Relaxed structures: AlSCl

In AlSCl, every Al atom was replaced by Ga or In. Each began in the structure of AlSCl, and the atoms and the lattice relaxed within its symmetry.

AlSCl (R3m), relaxed in r2SCAN+D3(BJ) (VASP):
{"group": "R3m", "cell": {"a": 3.613, "c": 18.264}, "sites": [["Al", "3a", 0, 0, 0.9978], ["Cl", "3a", 0, 0, 0.1116], ["S", "3a", 0, 0, 0.6123]]}

AlSCl (R3m), relaxed in vdW-DF3-opt1 (Quantum ESPRESSO):
{"group": "R3m", "cell": {"a": 3.615, "c": 18.12}, "sites": [["Al", "3a", 0, 0, 0.9978], ["Cl", "3a", 0, 0, 0.1133], ["S", "3a", 0, 0, 0.6106]]}

GaSCl (R3m), relaxed in vdW-DF3-opt1 (Quantum ESPRESSO):
{"group": "R3m", "cell": {"a": 3.629, "c": 18.056}, "sites": [["Cl", "3a", 0, 0, 0.1159], ["Ga", "3a", 0, 0, 0.9975], ["S", "3a", 0, 0, 0.6083]]}

GaSCl (R3m), relaxed in r2SCAN+rVV10 (VASP):
{"group": "R3m", "cell": {"a": 3.629, "c": 18.29}, "sites": [["Cl", "3a", 0, 0, 0.8862], ["Ga", "3a", 0, 0, 0.0023], ["S", "3a", 0, 0, 0.3898]]}

InSCl (R3m), relaxed in vdW-DF3-opt1 (Quantum ESPRESSO):
{"group": "R3m", "cell": {"a": 3.919, "c": 18.261}, "sites": [["Cl", "3a", 0, 0, 0.8768], ["In", "3a", 0, 0, 0.0047], ["S", "3a", 0, 0, 0.3968]]}

GaSCl (R3m), held on the lattice of AlSCl, relaxed in r2SCAN+D3(BJ) (VASP):
{"group": "R3m", "cell": {"a": 3.613, "c": 18.266}, "sites": [["Cl", "3a", 0, 0, 0.8861], ["Ga", "3a", 0, 0, 0.0023], ["S", "3a", 0, 0, 0.3899]]}

GaSCl (R3m), held on the lattice of AlSCl, relaxed in vdW-DF3-opt1 (Quantum ESPRESSO):
{"group": "R3m", "cell": {"a": 3.615, "c": 18.12}, "sites": [["Cl", "3a", 0, 0, 0.8844], ["Ga", "3a", 0, 0, 0.0022], ["S", "3a", 0, 0, 0.3917]]}
